Relaxed structures: Ta3W2N5

One point defect at a time was put into Ta3W2N5: N vacancy (site 2 of 3); Ta-on-W antisite. The perfect cell has 40 atoms. Its lattice was held, and the atoms relaxed.

Ta3W2N5 (P-6m2), relaxed in r2SCAN:
{"group": "P-6m2", "cell": {"a": 2.91, "c": 14.363}, "sites": [["N", "1e", "2/3", "1/3", 0], ["N", "2i", "2/3", "1/3", 0.202], ["N", "2i", "2/3", "1/3", 0.3986], ["Ta", "1b", 0, 0, 0.5], ["Ta", "2g", 0, 0, 0.1008], ["W", "2g", 0, 0, 0.3004]]}

Ta3W2N5 (P-6m2), relaxed in PBEsol:
{"group": "P-6m2", "cell": {"a": 2.896, "c": 14.311}, "sites": [["N", "1e", "2/3", "1/3", 0], ["N", "2i", "2/3", "1/3", 0.2019], ["N", "2i", "2/3", "1/3", 0.3984], ["Ta", "1b", 0, 0, 0.5], ["Ta", "2g", 0, 0, 0.1008], ["W", "2g", 0, 0, 0.3004]]}

Ta3W2N5 (P-6m2), relaxed in r2SCAN+SOC:
{"group": "P-6m2", "cell": {"a": 2.909, "c": 14.365}, "sites": [["N", "1e", "2/3", "1/3", 0], ["N", "2i", "2/3", "1/3", 0.2018], ["N", "2i", "2/3", "1/3", 0.3987], ["Ta", "1b", 0, 0, 0.5], ["Ta", "2g", 0, 0, 0.1007], ["W", "2g", 0, 0, 0.3004]]}

A neutral N vacancy (site 2 of 3) in Ta3W2N5 (P-6m2), 40-atom cell, relaxed in r2SCAN:
{"group": "P3m1", "cell": {"a": 5.819, "c": 14.363}, "sites": [["N", "1a", 0, 0, 0.0012], ["N", "1a", 0, 0, 0.2027], ["N", "1a", 0, 0, 0.399], ["N", "1a", 0, 0, 0.6045], ["N", "3d", 0.0006, 0.5003, 0.2031], ["N", "3d", 0.0008, 0.5004, 0.3985], ["N", "3d", 0.5002, 0.0004, 0.7954], ["N", "3d", 0.5007, 0.0014, 0.0013], ["N", "3d", 0.5029, 0.0058, 0.5997], ["Ta", "1c", "2/3", "1/3", 0.1009], ["Ta", "1c", "2/3", "1/3", 0.4999], ["Ta", "1c", "2/3", "1/3", 0.899], ["Ta", "3d", 0.1654, 0.3308, 0.8978], ["Ta", "3d", 0.1665, 0.333, 0.1004], ["Ta", "3d", 0.1667, 0.3335, 0.5009], ["W", "1c", "2/3", "1/3", 0.3004], ["W", "1c", "2/3", "1/3", 0.6989], ["W", "3d", 0.1659, 0.3317, 0.7008], ["W", "3d", 0.1664, 0.3328, 0.3007]]}

A neutral N vacancy (site 2 of 3) in Ta3W2N5 (P-6m2), 40-atom cell, relaxed in PBEsol:
{"group": "P3m1", "cell": {"a": 5.791, "c": 14.311}, "sites": [["N", "1a", 0, 0, 0.0004], ["N", "1a", 0, 0, 0.2024], ["N", "1a", 0, 0, 0.3991], ["N", "1a", 0, 0, 0.605], ["N", "3d", 0.0005, 0.5002, 0.2028], ["N", "3d", 0.0007, 0.5004, 0.3986], ["N", "3d", 0.5001, 0.0002, 0.7957], ["N", "3d", 0.5005, 0.0009, 0.0009], ["N", "3d", 0.5024, 0.0048, 0.6002], ["Ta", "1c", "2/3", "1/3", 0.1009], ["Ta", "1c", "2/3", "1/3", 0.5], ["Ta", "1c", "2/3", "1/3", 0.8989], ["Ta", "3d", 0.1657, 0.3313, 0.8981], ["Ta", "3d", 0.1665, 0.3331, 0.1004], ["Ta", "3d", 0.1668, 0.3335, 0.5008], ["W", "1c", "2/3", "1/3", 0.3004], ["W", "1c", "2/3", "1/3", 0.6988], ["W", "3d", 0.1661, 0.3323, 0.7005], ["W", "3d", 0.1667, 0.3334, 0.3006]]}

A neutral Ta-on-W antisite in Ta3W2N5 (P-6m2), 40-atom cell, relaxed in PBEsol:
{"group": "P3m1", "cell": {"a": 5.791, "c": 14.311}, "sites": [["N", "1c", "2/3", "1/3", 0.2019], ["N", "1c", "2/3", "1/3", 0.3987], ["N", "1c", "2/3", "1/3", 0.6012], ["N", "1c", "2/3", "1/3", 0.7983], ["N", "1c", "2/3", "1/3", 0.9998], ["N", "3d", 0.1663, 0.3326, 0.7982], ["N", "3d", 0.1664, 0.3327, 0.6014], ["N", "3d", 0.1665, 0.333, 0.0001], ["N", "3d", 0.1666, 0.3331, 0.2019], ["N", "3d", 0.1667, 0.3333, 0.3986], ["Ta", "1b", "1/3", "2/3", 0.1008], ["Ta", "1b", "1/3", "2/3", 0.4994], ["Ta", "1b", "1/3", "2/3", 0.6996], ["Ta", "1b", "1/3", "2/3", 0.8998], ["Ta", "3d", 0.3331, 0.1666, 0.8995], ["Ta", "3d", 0.3332, 0.1666, 0.4998], ["Ta", "3d", 0.3333, 0.1666, 0.1008], ["W", "1b", "1/3", "2/3", 0.3004], ["W", "3d", 0.3319, 0.1659, 0.6995], ["W", "3d", 0.3334, 0.1667, 0.3003]]}
